Relaxed structures: Pd2CuZn

In Pd2CuZn, a fraction x of the Cu atoms was replaced by Ag. Every composition used one cell of 12 atoms with 3 of these sites, and the atoms and the lattice relaxed.

Pd2CuZn (P-1), relaxed in r2SCAN (our DFT code):
{"group": "P-1", "cell": {"a": 2.793, "b": 4.442, "c": 4.778, "alpha": 100.83, "beta": 90.39, "gamma": 108.02}, "sites": [["Cu", "1a", 0, 0, 0], ["Pd", "2i", 0.2485, 0.4971, 0.751], ["Zn", "1f", 0.5, 0, 0.5]]}

Pd2CuZn (P-1), relaxed in PBEsol (our DFT code):
{"group": "P-1", "cell": {"a": 2.764, "b": 4.438, "c": 4.734, "alpha": 100.65, "beta": 90.31, "gamma": 107.89}, "sites": [["Cu", "1a", 0, 0, 0], ["Pd", "2i", 0.2489, 0.4979, 0.7513], ["Zn", "1f", 0.5, 0, 0.5]]}

Pd2CuZn (P-1), relaxed in SG4 (VASP):
{"group": "P-1", "cell": {"a": 2.759, "b": 4.456, "c": 4.725, "alpha": 100.61, "beta": 90.28, "gamma": 107.8}, "sites": [["Cu", "1a", 0, 0, 0], ["Pd", "2i", 0.249, 0.4982, 0.7514], ["Zn", "1f", 0.5, 0, 0.5]]}

Pd2CuZn (P-1), relaxed in HSE06 (our DFT code):
{"group": "P-1", "cell": {"a": 2.824, "b": 4.444, "c": 4.824, "alpha": 100.98, "beta": 90.51, "gamma": 108.05}, "sites": [["Cu", "1a", 0, 0, 0], ["Pd", "2i", 0.2479, 0.4956, 0.7501], ["Zn", "1f", 0.5, 0, 0.5]]}

Pd6Cu2AgZn3 (P-1), relaxed in PBEsol (our DFT code):
{"group": "P-1", "cell": {"a": 5.518, "b": 5.91, "c": 5.981, "alpha": 75.64, "beta": 76.74, "gamma": 63.39}, "sites": [["Ag", "1a", 0, 0, 0], ["Cu", "2i", 0.3335, 0.6667, 0.3325], ["Pd", "2i", 0.0795, 0.1729, 0.3447], ["Pd", "2i", 0.2586, 0.4868, 0.9959], ["Pd", "2i", 0.4223, 0.8269, 0.6603], ["Zn", "1d", 0.5, 0, 0], ["Zn", "2i", 0.1685, 0.3363, 0.6663]]}

Pd6Cu2AgZn3 (P-1), relaxed in SG4 (VASP):
{"group": "P-1", "cell": {"a": 5.508, "b": 5.921, "c": 5.988, "alpha": 75.39, "beta": 76.77, "gamma": 63.43}, "sites": [["Ag", "1a", 0, 0, 0], ["Cu", "2i", 0.3339, 0.6662, 0.3329], ["Pd", "2i", 0.0797, 0.1723, 0.344], ["Pd", "2i", 0.2581, 0.4876, 0.9962], ["Pd", "2i", 0.422, 0.8274, 0.6606], ["Zn", "1d", 0.5, 0, 0], ["Zn", "2i", 0.1683, 0.3365, 0.6661]]}

Pd6Cu2AgZn3 (P-1), relaxed in HSE06 (our DFT code):
{"group": "P-1", "cell": {"a": 5.644, "b": 5.954, "c": 6.031, "alpha": 76.62, "beta": 76.63, "gamma": 63.3}, "sites": [["Ag", "1a", 0, 0, 0], ["Cu", "2i", 0.3331, 0.6671, 0.3319], ["Pd", "2i", 0.0792, 0.1745, 0.3461], ["Pd", "2i", 0.259, 0.4849, 0.9953], ["Pd", "2i", 0.4224, 0.8286, 0.6609], ["Zn", "1d", 0.5, 0, 0], ["Zn", "2i", 0.169, 0.3363, 0.6664]]}

Pd6CuAg2Zn3 (P-1), relaxed in PBEsol (our DFT code):
{"group": "P-1", "cell": {"a": 5.539, "b": 5.91, "c": 6.075, "alpha": 75.5, "beta": 77.45, "gamma": 64.34}, "sites": [["Ag", "2i", 0.3328, 0.1676, 0.3335], ["Cu", "1c", 0, 0.5, 0], ["Pd", "2i", 0.083, 0.6751, 0.3311], ["Pd", "2i", 0.2473, 0.9996, 0.9952], ["Pd", "2i", 0.4053, 0.3513, 0.6797], ["Zn", "1e", 0.5, 0.5, 0], ["Zn", "2i", 0.1619, 0.832, 0.67]]}

Pd6CuAg2Zn3 (P-1), relaxed in SG4 (VASP):
{"group": "P-1", "cell": {"a": 5.531, "b": 5.925, "c": 6.079, "alpha": 75.28, "beta": 77.41, "gamma": 64.3}, "sites": [["Ag", "2i", 0.3325, 0.1678, 0.3332], ["Cu", "1c", 0, 0.5, 0], ["Pd", "2i", 0.083, 0.6747, 0.331], ["Pd", "2i", 0.2473, 0.9998, 0.9955], ["Pd", "2i", 0.406, 0.3501, 0.6789], ["Zn", "1e", 0.5, 0.5, 0], ["Zn", "2i", 0.1626, 0.8316, 0.6698]]}

Pd2AgZn (P-1), relaxed in r2SCAN (our DFT code):
{"group": "P-1", "cell": {"a": 2.876, "b": 4.749, "c": 4.814, "alpha": 104.45, "beta": 90.29, "gamma": 107.38}, "sites": [["Ag", "1a", 0, 0, 0], ["Pd", "2i", 0.2369, 0.473, 0.7378], ["Zn", "1f", 0.5, 0, 0.5]]}

Pd2AgZn (P-1), relaxed in PBEsol (our DFT code):
{"group": "P-1", "cell": {"a": 2.838, "b": 4.728, "c": 4.757, "alpha": 103.82, "beta": 90.2, "gamma": 107.27}, "sites": [["Ag", "1a", 0, 0, 0], ["Pd", "2i", 0.239, 0.4772, 0.7398], ["Zn", "1f", 0.5, 0, 0.5]]}

Pd2AgZn (P-1), relaxed in SG4 (VASP):
{"group": "P-1", "cell": {"a": 2.833, "b": 4.727, "c": 4.756, "alpha": 103.44, "beta": 90.18, "gamma": 107.26}, "sites": [["Ag", "1a", 0, 0, 0], ["Pd", "2i", 0.2399, 0.4791, 0.7404], ["Zn", "1f", 0.5, 0, 0.5]]}

Pd2AgZn (P-1), relaxed in HSE06 (our DFT code):
{"group": "P-1", "cell": {"a": 2.908, "b": 4.731, "c": 4.859, "alpha": 104.22, "beta": 90.36, "gamma": 107.62}, "sites": [["Ag", "1a", 0, 0, 0], ["Pd", "2i", 0.2373, 0.4737, 0.7373], ["Zn", "1f", 0.5, 0, 0.5]]}
